Relaxed structures from a DFT study of interstitial O in InP (F-43m); neutral

They can include metastable forms, forms that only their symmetry keeps from distorting, and reference structures, such as a clean host or a free molecule. Many lattices were held, and may come from another functional.

A supercell with the defect (32 In, 1 O and 32 P atoms), relaxed in r2SCAN:
65
Lattice="0 11.8937 0 -11.8937 0 0 0 0 11.8937" pbc="T T T"
In -2.979 2.971 0.022
In -0.088 6.024 0.035
In -8.927 8.928 0.015
In -2.984 8.932 0.018
In -5.919 11.854 0
In -9.256 3.26 0.313
P -4.458 1.468 1.498
P -7.393 4.475 1.522
P -1.514 4.47 1.519
P -10.412 7.437 1.505
P -4.47 7.437 1.497
P -7.449 10.422 1.504
P -1.459 10.412 1.468
P -10.518 1.496 1.634
In -8.925 0.01 3.008
In -5.937 2.939 3.002
In -8.927 5.938 2.988
In -3.003 5.951 3
In -5.965 8.921 2.975
In -0.011 8.923 2.984
In -2.955 11.875 2.964
In -0.098 2.987 3.082
P -7.424 7.392 4.442
P -4.438 10.382 4.442
P -7.432 1.48 4.493
P -1.539 1.458 4.52
P -4.469 4.444 4.486
P -10.413 4.457 4.486
P -1.485 7.422 4.471
P -10.419 10.401 4.471
In -8.952 8.837 5.887
In -5.916 11.866 5.926
In -8.927 2.967 5.975
In -2.992 2.964 5.991
In -5.962 5.925 5.967
In -0.011 5.935 5.974
In -2.97 8.905 5.956
In 0 11.891 5.969
P -7.367 10.247 7.295
P -4.458 1.454 7.445
P -4.438 7.39 7.432
P -1.482 10.392 7.442
P -10.383 1.452 7.457
P -1.461 4.418 7.461
P -7.451 4.459 7.467
P -10.421 7.425 7.451
In -8.872 11.686 8.733
In -5.937 2.955 8.915
In -2.956 5.912 8.926
In -8.925 5.962 8.95
In -5.916 8.876 8.914
In -0.002 8.92 8.945
In -2.954 11.879 8.93
In -11.853 2.939 8.968
P -7.351 1.222 10.178
P -1.488 1.484 10.428
P -4.46 4.448 10.413
P -10.508 4.575 10.434
P -7.433 7.444 10.423
P -1.533 7.461 10.404
P -10.382 10.41 10.394
P -4.446 10.382 10.395
O -8.664 1.811 10.824
In -11.849 0.027 11.884
In -5.936 5.956 11.882

A supercell with the defect (108 In, 1 O and 108 P atoms), relaxed in r2SCAN:
217
Lattice="0 17.8406 0 -17.8406 0 0 0 0 17.8406" pbc="T T T"
In -2.973 2.984 0.01
In -5.947 5.95 0.001
In -0.089 6.039 0.021
In -14.878 8.932 0.01
In -8.915 8.925 0
In -3.005 8.954 0.01
In -11.891 11.898 -0.001
In -5.944 11.901 0.003
In 0 11.902 0.002
In -2.962 14.879 0.002
In -15.194 3.285 0.32
P -10.408 1.48 1.484
P -4.46 1.49 1.487
P -13.349 4.518 1.543
P -7.433 4.458 1.483
P -1.511 4.484 1.509
P -10.403 7.436 1.485
P -4.475 7.447 1.492
P -16.366 7.452 1.504
P -13.38 10.414 1.488
P -7.437 10.417 1.487
P -1.492 10.419 1.49
P -16.348 13.39 1.48
P -10.413 13.39 1.488
P -4.455 13.39 1.483
P -13.387 16.375 1.486
P -7.434 16.356 1.483
P -1.46 16.374 1.466
P -16.467 1.511 1.624
In -14.869 0.021 2.987
In -8.917 0.003 2.975
In -11.888 2.953 2.989
In -5.947 2.976 2.975
In -8.918 5.944 2.97
In -14.874 5.989 3.016
In -2.999 5.965 2.99
In -11.892 8.924 2.968
In -5.96 8.931 2.98
In -0.012 8.938 2.988
In -14.869 11.902 2.972
In -8.927 11.901 2.971
In -2.977 11.904 2.976
In -17.839 14.877 2.965
In -11.906 14.881 2.972
In -5.947 14.87 2.969
In -2.967 17.836 2.96
In -0.101 2.999 3.077
P -4.456 16.354 4.45
P -13.383 1.493 4.48
P -7.43 1.488 4.462
P -1.549 1.475 4.52
P -16.368 4.48 4.481
P -10.403 4.458 4.459
P -4.476 4.468 4.472
P -7.441 7.435 4.461
P -1.496 7.444 4.469
P -13.371 7.453 4.479
P -16.356 10.419 4.464
P -10.406 10.407 4.456
P -4.463 10.412 4.46
P -13.382 13.385 4.46
P -7.432 13.381 4.453
P -1.485 13.39 4.454
P -16.355 16.359 4.461
P -10.407 16.357 4.459
In -5.939 -0.001 5.939
In -8.916 2.974 5.95
In -11.892 5.941 5.949
In -8.926 8.92 5.947
In -11.895 11.893 5.938
In -5.95 11.896 5.945
In -0.007 11.902 5.946
In -14.872 14.868 5.946
In -8.917 14.866 5.939
In -2.975 14.869 5.941
In -11.889 -0.002 5.954
In -0.002 -0.001 5.954
In -14.878 2.984 5.958
In -3.013 2.985 5.986
In -5.96 5.954 5.956
In -0.013 5.964 5.966
In -14.877 8.925 5.95
In -2.982 8.928 5.954
P -16.356 1.487 7.439
P -10.403 1.489 7.436
P -13.381 4.462 7.439
P -7.437 4.461 7.443
P -1.494 4.464 7.445
P -16.356 7.44 7.445
P -10.406 7.428 7.433
P -4.463 7.434 7.438
P -13.373 10.394 7.419
P -7.433 10.403 7.429
P -1.488 10.41 7.435
P -16.358 13.381 7.432
P -10.399 13.373 7.42
P -4.458 13.38 7.428
P -7.423 16.349 7.42
P -13.381 16.351 7.433
P -1.492 16.352 7.433
P -4.478 1.48 7.455
In -2.971 -0.001 8.924
In -11.893 2.973 8.924
In -5.951 2.977 8.933
In -0.002 2.975 8.926
In -14.869 5.948 8.927
In -8.928 5.944 8.927
In -2.979 5.95 8.931
In -11.894 8.912 8.917
In -5.951 8.919 8.923
In -0.008 8.922 8.928
In -14.875 11.863 8.888
In -8.918 11.889 8.914
In -2.977 11.895 8.92
In -11.887 14.856 8.903
In -5.941 14.866 8.915
In -0.008 14.867 8.916
In -14.867 17.836 8.921
In -8.903 17.838 8.904
P -13.378 1.483 10.407
P -7.427 1.48 10.404
P -1.485 1.486 10.41
P -16.35 4.456 10.413
P -10.414 4.46 10.417
P -4.456 4.457 10.417
P -13.382 7.435 10.41
P -7.433 7.426 10.407
P -1.486 7.43 10.415
P -16.358 10.408 10.406
P -10.399 10.393 10.397
P -4.458 10.403 10.405
P -13.364 13.325 10.351
P -7.424 13.372 10.397
P -1.489 13.38 10.406
P -16.359 16.348 10.4
P -10.382 16.336 10.376
P -4.455 16.35 10.405
In -14.879 14.78 11.806
In -17.834 0.006 11.897
In -5.936 0 11.89
In -14.863 2.967 11.902
In -8.91 2.968 11.883
In -2.962 2.975 11.905
In -11.905 5.947 11.906
In -5.949 5.941 11.897
In 0.002 5.941 11.901
In -14.872 8.922 11.893
In -8.917 8.912 11.892
In -2.977 8.915 11.895
In -11.886 11.876 11.881
In -5.941 11.89 11.891
In -0.008 11.891 11.893
In -8.908 14.858 11.883
In -2.968 14.87 11.895
In -11.867 17.822 11.853
P -13.315 16.203 13.23
P -10.382 1.461 13.35
P -16.327 1.464 13.39
P -4.456 1.488 13.384
P -1.459 4.441 13.398
P -13.39 4.464 13.396
P -7.436 4.457 13.383
P -16.357 7.438 13.383
P -10.408 7.433 13.384
P -4.456 7.422 13.38
P -13.381 10.408 13.377
P -7.421 10.393 13.373
P -1.492 10.407 13.378
P -10.38 13.348 13.36
P -16.359 13.375 13.375
P -4.455 13.38 13.376
P -7.417 16.343 13.367
P -1.481 16.356 13.382
In -14.816 17.649 14.673
In -11.864 2.956 14.829
In -11.866 14.823 14.846
In -2.966 0.002 14.869
In -17.801 2.954 14.9
In -5.946 2.972 14.87
In -8.92 5.947 14.871
In -2.967 5.933 14.862
In -14.867 5.967 14.883
In -11.889 8.929 14.865
In -5.938 8.912 14.866
In -0.003 8.929 14.866
In -14.867 11.896 14.862
In -8.901 11.877 14.862
In -2.971 11.898 14.866
In -17.834 14.872 14.874
In -5.935 14.865 14.866
In -8.899 17.827 14.852
P -13.269 1.224 16.113
P -10.412 4.458 16.348
P -1.541 7.485 16.343
P -4.472 10.423 16.347
P -13.377 13.381 16.349
P -7.42 13.371 16.346
P -10.366 16.307 16.324
P -16.327 16.366 16.329
P -7.437 1.485 16.352
P -1.485 1.495 16.362
P -4.46 4.461 16.356
P -16.45 4.583 16.372
P -7.432 7.435 16.354
P -13.383 7.455 16.36
P -16.356 10.413 16.354
P -10.402 10.411 16.355
P -1.486 13.384 16.352
P -4.456 16.358 16.354
O -14.545 1.829 16.81
In -17.797 0.036 17.822
In -5.946 0.003 17.838
In -8.926 2.973 17.839
In -11.887 5.966 17.822
In -8.899 14.847 17.838
In -14.86 14.88 17.832
In -11.837 17.786 17.819

A supercell with the defect (32 In, 1 O and 32 P atoms), relaxed in HSE06 with r2SCAN's correction to the forces for the k-mesh:
65
Lattice="0 11.8446 0 -11.8446 0 0 0 0 11.8446" pbc="T T T"
In -2.967 2.967 0.011
In -0.089 6.01 0.027
In -8.889 8.898 0.004
In -2.968 8.904 0.008
In -9.209 3.273 0.31
P -4.442 1.474 1.478
P -7.361 4.485 1.52
P -1.506 4.461 1.501
P -10.368 7.42 1.489
P -4.448 7.416 1.477
P -7.414 10.387 1.484
P -1.454 10.381 1.454
P -10.463 1.501 1.603
In -2.948 11.838 2.943
In -8.887 0.017 2.981
In -5.914 2.94 2.98
In -0.087 2.982 3.049
In -8.892 5.936 2.977
In -2.989 5.935 2.977
In -5.937 8.892 2.952
In -0.01 8.897 2.964
P -7.389 7.381 4.42
P -1.477 7.401 4.441
P -4.418 10.35 4.412
P -10.37 10.37 4.441
P -7.4 1.484 4.459
P -1.52 1.463 4.479
P -10.368 4.449 4.456
P -4.447 4.437 4.455
In -11.842 0.006 5.932
In -8.889 2.962 5.94
In -2.964 2.964 5.944
In -5.935 5.91 5.933
In -0.008 5.921 5.938
In -8.911 8.818 5.861
In -2.957 8.877 5.921
In -5.892 11.828 5.89
P -7.334 10.225 7.263
P -10.339 1.457 7.415
P -4.419 1.455 7.384
P -7.413 4.446 7.424
P -1.452 4.415 7.419
P -10.371 7.402 7.409
P -4.418 7.373 7.39
P -1.47 10.358 7.398
In -8.83 11.659 8.697
In -5.885 2.949 8.847
In -11.805 2.939 8.922
In -8.887 5.938 8.904
In -2.944 5.901 8.88
In -5.892 8.849 8.869
In -11.841 8.891 8.896
In -2.938 11.837 8.881
P -7.289 1.238 10.111
P -1.521 7.444 10.349
P -4.422 10.349 10.339
P -10.337 10.379 10.34
P -1.481 1.488 10.372
P -4.438 4.441 10.357
P -10.467 4.57 10.384
P -7.401 7.422 10.366
O -8.565 1.891 10.751
In -11.805 0.034 11.826
In -5.912 5.941 11.822
In -5.892 11.811 11.831

A supercell with the defect (32 In, 1 O and 32 P atoms), relaxed in PBEsol with r2SCAN's correction to the forces for the k-mesh:
65
Lattice="0 11.8636 0 -11.8636 0 0 0 0 11.8636" pbc="T T T"
In -2.97 2.974 0.013
In -0.094 6.028 0.03
In -8.904 8.913 0.007
In -2.98 8.933 0.008
In -9.226 3.28 0.312
P -1.445 10.401 1.45
P -4.445 1.476 1.483
P -7.355 4.482 1.509
P -1.505 4.469 1.505
P -10.381 7.429 1.492
P -4.45 7.433 1.481
P -7.427 10.402 1.492
P -10.475 1.501 1.614
In -2.944 11.854 2.943
In -8.898 0.016 2.994
In -5.915 2.943 2.991
In -8.898 5.931 2.967
In -2.991 5.945 2.984
In -5.944 8.907 2.96
In -0.008 8.91 2.968
In -0.089 2.987 3.061
P -7.399 7.384 4.418
P -1.476 7.414 4.449
P -4.419 10.368 4.418
P -7.408 1.489 4.471
P -1.528 1.465 4.492
P -4.45 4.447 4.467
P -10.379 4.456 4.461
P -10.39 10.388 4.45
In -11.862 0.009 5.945
In -5.944 5.921 5.946
In -0.005 5.929 5.946
In -8.93 8.82 5.858
In -2.959 8.892 5.932
In -5.894 11.85 5.9
In -8.902 2.968 5.952
In -2.973 2.97 5.964
P -7.333 10.223 7.256
P -10.349 1.455 7.428
P -4.433 1.46 7.41
P -1.442 4.414 7.433
P -7.424 4.456 7.437
P -10.389 7.415 7.423
P -4.418 7.382 7.404
P -1.472 10.376 7.412
In -8.842 11.653 8.689
In -11.812 2.936 8.943
In -5.905 2.957 8.876
In -2.937 5.904 8.892
In -8.899 5.951 8.918
In -11.861 8.906 8.913
In -5.895 8.862 8.886
In -2.942 11.857 8.9
P -7.34 1.245 10.125
P -1.481 1.492 10.392
P -4.44 4.45 10.373
P -10.485 4.585 10.4
P -7.411 7.438 10.384
P -1.532 7.463 10.366
P -10.347 10.395 10.353
P -4.446 10.384 10.362
O -8.671 1.875 10.719
In -11.811 0.039 11.841
In -5.912 5.957 11.837
In -5.925 11.851 11.858
